Computed properties of NbSbI (P3m1)

This crystal was modelled from NbAsI (P3m1; itself made from CrTe2 by substitution) by replacing As by Sb.

How was it computed?
We optimised the atoms and lattice with plane-wave PBE+D3(BJ) in VASP, keeping the symmetry. We then ran r2SCAN (VASP) on the result.

Computing times, on virtual CPUs of a shared server
Method | k-points | One run
PBE+D3(BJ) (VASP) | 12×12×6 | 66 s on 1 CPU
r2SCAN (VASP) | 12×12×6 | 4.5 min on 1 CPU
One run is the wall time to compute the 3-atom cell from scratch, at fixed geometry with those k-points, plus any analysis of its bands, orbitals and charges, which differs between methods.

A machine-learned potential finds that this structure, once disturbed, distorts and gains at least 37 meV per atom. The density of states is a broadened average over interpolated bands, and can be 20% or more from the value at the Fermi level itself. The formation energy's elemental references include the I2 molecule. The Fermi velocity is from interpolated bands, which at times puts it 10 to 20% too low.

Where are the atoms?
The crystal is trigonal (P3m1). Its primitive cell in extended XYZ format, in Å:
3
Lattice="3.6232 0 0 -1.8116 3.1378 0 0 0 6.6789" pbc="T T T"
Sb 1.812 1.046 5.217
Nb 0 0 3.346
I 0 2.092 1.456

What does the calculation predict?
Formation energy (eV/atom): PBE+D3(BJ) gives −0.172
Volume per atom (Å³): PBE+D3(BJ) gives 25.31
Density of states at E_F (states/eV per atom): PBE+D3(BJ) gives 0.87, r2SCAN gives 0.77
Mean Fermi velocity (10⁵ m/s): PBE+D3(BJ) gives 3.4, r2SCAN gives 3.8

It has no band gap in PBE+D3(BJ), and the states at the Fermi level are mainly Nb d.